Relaxed structures: Ti6C2O

The amount of B in Ti6C2O was varied, by putting it in place of one C atom in cells of 36 and 18 atoms. In each cell the atoms and the lattice relaxed.

Ti6C2O (P42/mnm), relaxed in HSEsol:
{"group": "P4_2/mnm", "cell": {"a": 4.93, "c": 9.11}, "sites": [["C", "4e", 0, 0, 0.3309], ["O", "2a", 0, 0, 0], ["Ti", "4f", 0.201, 0.799, 0.5], ["Ti", "8j", 0.2036, 0.7964, 0.1641]]}

B substituting for C in Ti6C2O (P42/mnm), 12.5% B, relaxed in r2SCAN:
36
Lattice="-4.9925 4.9925 0 -5.0015 -5.0015 0 4.997 0.0045 9.281" pbc="T T T"
O -4.997 -0.005 0.005
C -2.501 -2.501 1.548
Ti -3.983 -1.019 1.528
Ti -6.011 1.01 1.528
Ti -1.028 1.028 1.464
Ti -3.964 3.964 1.464
C -2.496 2.496 1.574
Ti -3.494 -3.494 3.111
Ti -6.478 -1.485 3.111
Ti -1.508 -1.508 3.111
C -4.997 -0.005 3.074
B 0 0 3.072
Ti -3.516 1.476 3.111
Ti -3.996 -1.006 4.641
Ti -5.998 0.997 4.641
O -2.496 2.496 4.63
O -2.501 -2.501 4.661
Ti 1.017 -1.017 4.708
Ti -1.017 1.017 4.708
Ti -1.48 -1.48 6.174
C -4.997 -0.005 6.204
C 0 0 6.238
Ti -3.516 1.477 6.169
Ti 1.48 1.48 6.174
Ti -1.477 3.516 6.169
Ti -1.024 -3.977 7.745
C -2.501 -2.501 7.709
Ti -3.977 -1.024 7.745
C -2.496 2.496 7.715
Ti 1.021 -1.021 7.762
Ti -1.021 1.021 7.762
Ti -1.497 -1.497 9.279
O -4.997 -0.005 9.255
Ti -3.502 1.49 9.275
Ti 1.497 1.497 9.279
Ti -1.49 3.502 9.275

B substituting for C in Ti6C2O (P42/mnm), 12.5% B, relaxed in PBEsol:
36
Lattice="-4.962 4.962 0 -4.9675 -4.9675 0 4.9648 0.0027 9.207" pbc="T T T"
O -4.965 -0.003 0.005
C -2.484 -2.484 1.529
Ti -3.958 -1.01 1.517
Ti -5.972 1.004 1.517
Ti -1.022 1.022 1.454
Ti -3.94 3.94 1.454
C -2.481 2.481 1.552
Ti -3.467 -3.467 3.086
Ti -6.438 -1.476 3.085
Ti -1.5 -1.5 3.086
C -4.965 -0.003 3.055
B 0 0 3.053
Ti -3.491 1.471 3.085
O -2.484 -2.484 4.624
Ti -3.965 -1.002 4.604
Ti -5.964 0.997 4.604
O -2.481 2.481 4.596
Ti 1.016 -1.016 4.669
Ti -1.016 1.016 4.669
Ti -1.471 -1.471 6.125
C -4.965 -0.003 6.148
Ti -3.491 1.471 6.121
Ti 1.471 1.471 6.125
Ti -1.471 3.491 6.121
C 0 0 6.181
Ti -1.014 -3.954 7.681
C -2.484 -2.484 7.655
Ti -3.954 -1.014 7.681
Ti 1.012 -1.012 7.7
Ti -1.012 1.012 7.7
C -2.481 2.481 7.66
Ti -1.482 -1.482 9.205
O -4.965 -0.003 9.182
Ti -3.485 1.477 9.201
Ti 1.482 1.482 9.205
Ti -1.477 3.485 9.201

B substituting for C in Ti6C2O (P42/mnm), 12.5% B, relaxed in HSE06:
36
Lattice="-4.9666 4.9666 0 -4.9762 -4.9762 0 4.9714 0.0048 9.2239" pbc="T T T"
O -4.971 -0.005 0.005
C -2.488 -2.488 1.544
Ti -3.964 -1.012 1.517
Ti -5.979 1.002 1.517
Ti -1.022 1.022 1.454
Ti -3.945 3.945 1.454
C -2.483 2.483 1.568
Ti -3.476 -3.476 3.091
Ti -6.446 -1.479 3.092
Ti -1.501 -1.501 3.091
C -4.971 -0.005 3.052
B 0 0 3.052
Ti -3.497 1.47 3.092
O -2.488 -2.488 4.631
Ti -3.98 -0.996 4.616
Ti -5.962 0.986 4.616
O -2.483 2.483 4.598
Ti 1.009 -1.009 4.682
Ti -1.009 1.009 4.682
Ti -1.474 -1.474 6.136
Ti -3.496 1.471 6.129
Ti 1.474 1.474 6.136
Ti -1.471 3.496 6.129
C -4.971 -0.005 6.168
C 0 0 6.202
Ti -1.018 -3.958 7.697
C -2.488 -2.488 7.659
Ti -3.958 -1.018 7.697
Ti 1.016 -1.016 7.714
Ti -1.016 1.016 7.714
C -2.483 2.483 7.664
Ti -1.495 -1.495 9.222
O -4.971 -0.005 9.198
Ti -3.479 1.488 9.218
Ti 1.495 1.495 9.222
Ti -1.488 3.479 9.218

B substituting for C in Ti6C2O (P42/mnm), 12.5% B, relaxed in HSEsol:
36
Lattice="-4.9329 4.9329 0 -4.9415 -4.9415 0 4.9372 0.0043 9.1617" pbc="T T T"
O -4.937 -0.004 0.005
Ti -1.014 1.014 1.442
Ti -3.919 3.919 1.442
C -2.471 -2.471 1.531
Ti -3.938 -1.004 1.505
Ti -5.937 0.995 1.505
C -2.466 2.466 1.555
C -4.937 -0.004 3.033
B 0 0 3.032
Ti -3.45 -3.45 3.073
Ti -6.403 -1.47 3.074
Ti -1.492 -1.492 3.073
Ti -3.471 1.461 3.074
O -2.471 -2.471 4.6
Ti -3.95 -0.992 4.584
Ti -5.925 0.983 4.584
O -2.466 2.466 4.569
Ti 1.005 -1.005 4.65
Ti -1.005 1.005 4.65
Ti -1.465 -1.465 6.093
C -4.937 -0.004 6.125
Ti -3.471 1.462 6.085
Ti 1.465 1.465 6.093
Ti -1.462 3.471 6.085
C 0 0 6.159
Ti -1.009 -3.932 7.647
C -2.471 -2.471 7.61
Ti -3.932 -1.009 7.647
C -2.466 2.466 7.614
Ti 1.007 -1.007 7.665
Ti -1.007 1.007 7.665
O -4.937 -0.004 9.136
Ti -1.482 -1.482 9.16
Ti -3.458 1.475 9.156
Ti 1.482 1.482 9.16
Ti -1.475 3.458 9.156

B substituting for C in Ti6C2O (P42/mnm), 25% B, relaxed in r2SCAN:
18
Lattice="5.0061 0.0104 0 0.0104 5.0061 0 0 0 9.3255" pbc="T T T"
Ti 3.98 1.037 1.469
Ti 1.037 3.98 1.469
C 2.508 2.508 1.561
B 0 0 3.089
Ti 1.513 1.513 3.121
Ti 3.504 3.504 3.121
Ti 3.99 1.026 4.737
O 2.508 2.508 4.673
Ti 1.026 3.99 4.737
Ti 1.485 1.485 6.205
Ti 3.532 3.532 6.205
C 0 0 6.265
C 2.508 2.508 7.748
Ti 3.983 1.034 7.789
Ti 1.034 3.983 7.789
O 0 0 9.304
Ti 1.501 1.501 9.317
Ti 3.515 3.515 9.317

B substituting for C in Ti6C2O (P42/mnm), 25% B, relaxed in PBEsol:
18
Lattice="4.9738 0.0073 0 0.0073 4.9738 0 0 0 9.2508" pbc="T T T"
Ti 3.953 1.028 1.459
C 2.491 2.491 1.539
Ti 1.028 3.953 1.459
B 0 0 3.07
Ti 1.506 1.506 3.096
Ti 3.475 3.475 3.096
O 2.491 2.491 4.639
Ti 3.959 1.022 4.697
Ti 1.022 3.959 4.697
C 0 0 6.207
Ti 1.476 1.476 6.156
Ti 3.505 3.505 6.156
Ti 3.96 1.022 7.726
C 2.491 2.491 7.694
Ti 1.022 3.96 7.726
O 0 0 9.23
Ti 1.486 1.486 9.243
Ti 3.495 3.495 9.243

B substituting for C in Ti6C2O (P42/mnm), 25% B, relaxed in HSE06:
18
Lattice="4.9796 0.0121 0 0.0121 4.9796 0 0 0 9.2728" pbc="T T T"
Ti 3.96 1.031 1.458
Ti 1.031 3.96 1.458
C 2.496 2.496 1.558
B 0 0 3.068
Ti 1.505 1.505 3.102
Ti 3.486 3.486 3.102
O 2.496 2.496 4.643
Ti 3.974 1.018 4.717
Ti 1.018 3.974 4.717
C 0 0 6.234
Ti 1.478 1.478 6.169
Ti 3.513 3.513 6.169
Ti 3.961 1.031 7.744
C 2.496 2.496 7.701
Ti 1.031 3.961 7.744
O 0 0 9.251
Ti 1.5 1.5 9.266
Ti 3.492 3.492 9.266

B substituting for C in Ti6C2O (P42/mnm), 25% B, relaxed in HSEsol:
18
Lattice="4.9454 0.0107 0 0.0107 4.9454 0 0 0 9.2092" pbc="T T T"
Ti 3.933 1.023 1.446
Ti 1.023 3.933 1.446
C 2.478 2.478 1.544
B 0 0 3.049
Ti 1.497 1.497 3.083
Ti 3.459 3.459 3.083
O 2.478 2.478 4.613
Ti 3.943 1.013 4.684
Ti 1.013 3.943 4.684
Ti 1.469 1.469 6.124
Ti 3.487 3.487 6.124
C 0 0 6.189
Ti 3.935 1.021 7.694
C 2.478 2.478 7.65
Ti 1.021 3.935 7.694
O 0 0 9.187
Ti 1.485 1.485 9.203
Ti 3.471 3.471 9.203
